Relaxed structures: Bi2PbSnO6

In Bi2PbSnO6, every Sn atom was replaced by Ti, Zr or Hf. Each began in the structure of Bi2PbSnO6, and the atoms and the lattice relaxed within its symmetry.

Bi2PbSnO6 (Pmm2), unstable to distortion according to a learned potential, relaxed in SCAN (VASP):
{"group": "Pmm2", "cell": {"a": 3.744, "b": 7.664, "c": 5.825}, "sites": [["Bi", "2h", 0.5, 0.2757, 0.9313], ["O", "1a", 0, 0, 0.2112], ["O", "1b", 0, 0.5, 0.0404], ["O", "1c", 0.5, 0, 0.6924], ["O", "1d", 0.5, 0.5, 0.6983], ["O", "2g", 0, 0.2383, 0.6994], ["Pb", "1b", 0, 0.5, 0.4701], ["Sn", "1a", 0, 0, 0.5421]]}

Bi2PbTiO6 (Pmm2), unstable to distortion according to a learned potential, relaxed in SCAN (VASP):
{"group": "Pmm2", "cell": {"a": 3.66, "b": 7.707, "c": 5.957}, "sites": [["Bi", "2h", 0.5, 0.2798, 0.9125], ["O", "1a", 0, 0, 0.2819], ["O", "1b", 0, 0.5, 0.027], ["O", "1c", 0.5, 0, 0.6996], ["O", "1d", 0.5, 0.5, 0.6852], ["O", "2g", 0, 0.2394, 0.6861], ["Pb", "1b", 0, 0.5, 0.4556], ["Ti", "1a", 0, 0, 0.5696]]}

Bi2PbZrO6 (Pmm2), unstable to distortion according to a learned potential, relaxed in SCAN (VASP):
{"group": "Pmm2", "cell": {"a": 3.724, "b": 7.835, "c": 5.903}, "sites": [["Bi", "2h", 0.5, 0.2815, 0.923], ["O", "1a", 0, 0, 0.2301], ["O", "1b", 0, 0.5, 0.0383], ["O", "1c", 0.5, 0, 0.7028], ["O", "1d", 0.5, 0.5, 0.6946], ["O", "2g", 0, 0.2449, 0.6933], ["Pb", "1b", 0, 0.5, 0.4674], ["Zr", "1a", 0, 0, 0.5501]]}

Bi2PbHfO6 (Pmm2), unstable to distortion according to a learned potential, relaxed in PBEsol (VASP):
{"group": "Pmm2", "cell": {"a": 3.726, "b": 7.777, "c": 5.842}, "sites": [["Bi", "2h", 0.5, 0.279, 0.9263], ["Hf", "1a", 0, 0, 0.5505], ["O", "1a", 0, 0, 0.2263], ["O", "1b", 0, 0.5, 0.0417], ["O", "1c", 0.5, 0, 0.6942], ["O", "1d", 0.5, 0.5, 0.697], ["O", "2g", 0, 0.2414, 0.6941], ["Pb", "1b", 0, 0.5, 0.4656]]}

Bi2PbHfO6 (Pmm2), unstable to distortion according to a learned potential, relaxed in SCAN (VASP):
{"group": "Pmm2", "cell": {"a": 3.721, "b": 7.775, "c": 5.861}, "sites": [["Bi", "2h", 0.5, 0.2795, 0.9254], ["Hf", "1a", 0, 0, 0.5514], ["O", "1a", 0, 0, 0.2308], ["O", "1b", 0, 0.5, 0.0387], ["O", "1c", 0.5, 0, 0.6931], ["O", "1d", 0.5, 0.5, 0.6961], ["O", "2g", 0, 0.2418, 0.6937], ["Pb", "1b", 0, 0.5, 0.4676]]}
